Relaxed structures from a DFT study of Pd on Ga's site in Ga2O3 (C2/m)

They can include metastable forms and reference structures, such as a clean host or a free molecule. Learned potentials proposed many of the starting structures, and made any amorphous part.

A periodic cell (Ga31O48Pd, charge -1, net moment 2 μB), relaxed in DD-RSH-CAM:
80
Lattice="7.5168 1.5199 -5.6385 -6.1282 7.5993 -0.0024 4.7396 7.5993 5.6432" pbc="T T T"
O 3.416 6.046 -5.287
Ga 5.34 3.028 -4.612
Ga 5.336 6.059 -4.605
O 7.247 3.047 -4.267
O 1.113 7.589 -4.267
Ga 8.235 4.559 -3.976
Ga 2.102 6.077 -3.981
Ga 2.089 9.117 -3.998
O 5.032 1.511 -3.455
O 5.016 4.522 -3.446
O 4.892 7.414 -3.369
O 2.484 3.051 -2.225
O 2.468 6.078 -2.192
O 8.686 7.581 -2.168
O 2.502 9.112 -2.211
O 2.506 12.167 -2.191
Ga 5.455 4.564 -1.673
Ga -0.694 6.069 -1.671
Ga 5.436 7.577 -1.665
Ga -0.689 9.143 -1.672
Ga 5.436 10.655 -1.674
O 0.286 4.555 -1.377
O 6.407 9.117 -1.402
O 0.311 10.648 -1.377
O 6.426 12.161 -1.355
O 6.435 6.073 -1.339
O 0.256 7.605 -1.345
Ga 2.189 1.524 -1.058
Ga 8.327 9.121 -1.054
Ga 2.194 4.555 -1.045
Ga 8.334 6.075 -1.025
Ga 2.185 7.6 -1.037
Ga 2.214 10.64 -1.049
O -2.066 9.281 -0.455
O 4.101 4.587 -0.391
O -2.065 5.918 -0.448
O 4.089 7.609 -0.37
O 10.231 9.112 -0.369
O 4.098 10.643 -0.368
O 4.104 13.668 -0.374
O -4.223 7.597 0.247
O 2.024 3.073 0.344
O 2.067 6.074 0.358
O 8.188 7.602 0.368
O 2.072 9.142 0.356
O 8.175 10.62 0.366
O 2.056 12.162 0.375
Ga 3.951 6.096 1.016
Pd -2.193 7.598 1.006
Ga 3.949 9.124 1.026
Ga -2.19 10.657 1.017
Ga 3.947 12.159 1.033
Ga 3.955 15.193 1.028
O 5.856 9.117 1.346
O -0.259 4.566 1.388
O 5.858 6.088 1.357
O -0.266 10.629 1.361
O 5.85 12.162 1.36
O -0.124 7.6 1.456
Ga 6.822 10.642 1.644
Ga 0.69 12.158 1.646
Ga 0.758 6.064 1.683
Ga 6.839 7.602 1.651
Ga 0.756 9.136 1.678
O 3.632 4.594 2.175
O 3.625 7.61 2.191
O 3.626 10.643 2.192
O 3.634 13.679 2.187
O -2.63 9.302 2.261
O 1.101 12.145 3.42
O 1.15 15.199 3.415
O 1.163 9.142 3.466
Ga 4.058 7.596 3.973
Ga 4.041 10.644 3.977
Ga -2.079 12.145 3.953
O 5.016 9.127 4.235
O -1.112 13.666 4.237
Ga 0.809 10.649 4.612
Ga 0.802 13.673 4.585
O 2.708 10.615 5.278

A periodic cell (Ga31O48Pd, charge -2, net moment 1 μB), relaxed in DD-RSH-CAM:
80
Lattice="7.5168 1.5199 -5.6385 -6.1282 7.5993 -0.0024 4.7396 7.5993 5.6432" pbc="T T T"
O 3.404 6.004 -5.279
Ga 5.356 3.003 -4.607
Ga 5.333 6.041 -4.6
O 7.271 3.038 -4.261
O 1.128 7.584 -4.265
Ga 8.251 4.554 -3.951
Ga 2.115 6.072 -3.961
Ga 2.115 9.109 -3.99
O 5.06 1.497 -3.447
O 5.039 4.464 -3.444
O 4.753 7.164 -3.254
O 2.454 3.063 -2.228
O 2.406 6.072 -2.165
O 2.496 9.103 -2.191
O 2.468 12.175 -2.159
O 8.677 7.583 -2.145
Ga 5.46 4.575 -1.675
Ga 5.42 7.562 -1.659
Ga -0.696 9.157 -1.653
Ga 5.422 10.666 -1.679
Ga -0.707 6.069 -1.641
O 0.28 4.554 -1.357
O 6.388 9.115 -1.395
O 0.322 10.657 -1.357
O 6.445 6.075 -1.286
O 0.24 7.612 -1.323
O 6.433 12.158 -1.318
Ga 2.226 1.523 -1.026
Ga 2.183 4.551 -1.032
Ga 8.338 6.076 -1.002
Ga 2.166 7.594 -1.022
Ga 8.321 9.124 -1.038
Ga 2.213 10.636 -1.039
O -2.076 5.807 -0.474
O -2.075 9.415 -0.507
O 4.102 4.629 -0.391
O 10.243 9.108 -0.367
O 4.111 13.669 -0.374
O 4.082 7.619 -0.342
O 4.096 10.641 -0.347
O -4.224 7.595 0.249
O 2.006 3.104 0.344
O 2.063 6.088 0.375
O 8.201 7.612 0.392
O 2.07 9.155 0.371
O 8.175 10.59 0.379
O 2.067 12.173 0.407
Ga 3.954 6.121 1.021
Ga 3.946 9.131 1.04
Ga -2.192 10.675 1.005
Ga 3.968 15.186 1.044
Ga 3.947 12.161 1.054
Pd -2.222 7.594 1.237
O -0.257 4.558 1.417
O 5.865 6.109 1.374
O 5.856 9.115 1.351
O -0.265 10.642 1.369
O 5.846 12.162 1.368
O -0.091 7.604 1.488
Ga 6.819 10.643 1.648
Ga 0.757 6.061 1.703
Ga 6.853 7.613 1.672
Ga 0.751 9.148 1.693
Ga 0.686 12.171 1.657
O 3.651 4.642 2.176
O 3.626 7.626 2.212
O 3.631 10.643 2.213
O 3.65 13.681 2.202
O -2.746 9.524 2.348
O 1.079 12.144 3.425
O 1.176 15.204 3.428
O 1.152 9.145 3.483
Ga -2.062 12.139 3.948
Ga 4.082 7.591 3.987
Ga 4.055 10.639 3.997
O 5.038 9.123 4.247
O -1.091 13.662 4.254
Ga 0.813 10.656 4.62
Ga 0.838 13.684 4.621
O 2.711 10.578 5.284

A periodic cell (Ga31O48Pd, charge -3), relaxed in DD-RSH-CAM:
80
Lattice="7.5168 1.5199 -5.6385 -6.1282 7.5993 -0.0024 4.7396 7.5993 5.6432" pbc="T T T"
Ga 5.381 6.042 -4.669
Ga 5.422 3.012 -4.595
O 7.335 3.038 -4.266
O 1.186 7.6 -4.277
Ga 8.304 4.562 -3.954
Ga 2.144 6.075 -3.972
Ga 2.235 9.117 -3.969
Pd 4.707 9.113 -3.619
O 5.08 4.485 -3.463
O 5.116 1.508 -3.438
O 4.764 7.106 -3.289
O 2.482 3.056 -2.252
O 2.408 6.08 -2.169
O 8.73 7.588 -2.166
O 2.245 9.12 -2.097
O 2.449 12.194 -2.149
Ga 5.463 4.644 -1.693
Ga 5.418 7.675 -1.675
Ga 5.403 10.563 -1.706
Ga -0.725 6.071 -1.639
Ga -0.667 9.171 -1.633
O 0.283 4.559 -1.376
O 6.421 12.089 -1.374
O 6.439 6.151 -1.318
O 0.209 7.596 -1.284
O 0.273 10.718 -1.301
O 6.515 9.123 -1.228
Ga 2.254 1.483 -1.076
Ga 2.181 4.546 -1.058
Ga 8.34 6.109 -1.012
Ga 2.131 7.595 -0.985
Ga 8.4 9.125 -1.037
Ga 2.171 10.664 -0.998
O -2.084 5.817 -0.475
O -2.074 9.371 -0.499
O 4.093 4.653 -0.419
O 4.07 7.637 -0.352
O 10.296 9.099 -0.359
O 4.081 10.637 -0.355
O 4.136 13.646 -0.384
O -4.317 7.586 0.062
O 2.014 3.13 0.304
O 8.148 13.577 0.332
O 2.045 6.115 0.38
O 8.254 7.587 0.388
O 2.045 9.156 0.435
O 8.234 10.603 0.394
O 2.058 12.177 0.403
Ga -2.181 10.666 0.933
Ga 3.938 6.121 1.014
Ga 3.929 9.13 1.045
Ga 3.974 12.162 1.026
Ga 4.028 15.192 1.053
O 5.865 6.091 1.333
O 5.878 12.157 1.344
O -0.228 4.559 1.399
O 5.854 9.112 1.364
O -0.285 10.63 1.383
O -0.211 7.602 1.519
Ga 6.857 7.599 1.613
Ga 6.843 10.63 1.622
Ga 0.713 6.107 1.694
Ga 0.692 9.104 1.711
Ga 0.678 12.154 1.653
O 3.643 4.625 2.14
O 3.654 7.616 2.214
O 3.65 10.661 2.195
O 3.699 13.679 2.188
O -2.815 9.605 2.321
O 1.228 15.18 3.345
O 1.099 12.12 3.412
O 1.202 9.143 3.48
Ga -2.065 12.084 3.909
Ga 4.139 7.568 3.989
Ga 4.067 10.637 3.974
O 5.05 9.13 4.192
O -1.088 13.602 4.19
Ga 0.804 10.629 4.619
Ga 0.849 13.681 4.589
O 2.745 10.578 5.274

A periodic cell (Ga31O48Pd, charge -2, net moment 1 μB), relaxed in HSE06:
80
Lattice="7.5168 1.5199 -5.6385 -6.1282 7.5993 -0.0024 4.7396 7.5993 5.6432" pbc="T T T"
O 3.401 6.004 -5.292
Ga 5.353 3.004 -4.602
Ga 5.328 6.049 -4.589
O 7.269 3.036 -4.25
O 1.127 7.59 -4.256
Ga 2.124 6.075 -3.96
Ga 2.133 9.111 -3.982
Ga 8.257 4.555 -3.945
O 5.023 1.497 -3.443
O 4.997 4.466 -3.441
O 4.703 7.174 -3.258
O 2.492 3.062 -2.232
O 2.433 6.069 -2.166
O 2.534 9.104 -2.188
O 2.5 12.181 -2.158
O 8.72 7.583 -2.15
Ga 5.454 4.577 -1.677
Ga 5.412 7.574 -1.675
Ga -0.697 9.155 -1.654
Ga 5.417 10.652 -1.694
Ga -0.711 6.074 -1.643
O 0.284 4.554 -1.365
O 6.401 9.113 -1.4
O 0.329 10.659 -1.364
O 6.445 6.083 -1.296
O 0.249 7.613 -1.326
O 6.436 12.149 -1.335
Ga 2.236 1.521 -1.033
Ga 2.189 4.549 -1.036
Ga 8.342 6.083 -1.006
Ga 2.175 7.593 -1.025
Ga 8.331 9.126 -1.05
Ga 2.223 10.639 -1.043
O -2.068 5.821 -0.455
O -2.067 9.407 -0.493
O 4.108 4.626 -0.381
O 10.253 9.107 -0.357
O 4.118 13.669 -0.363
O 4.091 7.621 -0.337
O 4.107 10.641 -0.342
O -4.21 7.596 0.247
O 2 3.102 0.337
O 2.05 6.086 0.369
O 8.194 7.614 0.383
O 2.06 9.153 0.363
O 8.17 10.591 0.369
O 2.058 12.174 0.398
Ga 3.944 6.119 1.026
Ga 3.94 9.131 1.045
Ga -2.199 10.665 1.015
Ga 3.966 15.187 1.049
Ga 3.941 12.159 1.058
Pd -2.226 7.599 1.251
O -0.265 4.559 1.426
O 5.856 6.109 1.382
O 5.85 9.113 1.359
O -0.275 10.639 1.376
O 5.841 12.165 1.373
O -0.124 7.603 1.49
Ga 6.823 10.644 1.647
Ga 0.752 6.067 1.706
Ga 6.859 7.612 1.678
Ga 0.747 9.141 1.694
Ga 0.687 12.169 1.659
O 3.607 4.638 2.179
O 3.586 7.625 2.215
O 3.59 10.643 2.217
O 3.613 13.681 2.205
O -2.793 9.504 2.343
O 1.121 12.144 3.422
O 1.222 15.202 3.428
O 1.198 9.145 3.474
Ga -2.069 12.135 3.945
Ga 4.079 7.59 3.984
Ga 4.049 10.636 3.995
O 5.047 9.122 4.239
O -1.084 13.658 4.245
Ga 0.819 10.65 4.61
Ga 0.846 13.683 4.616
O 2.719 10.582 5.296
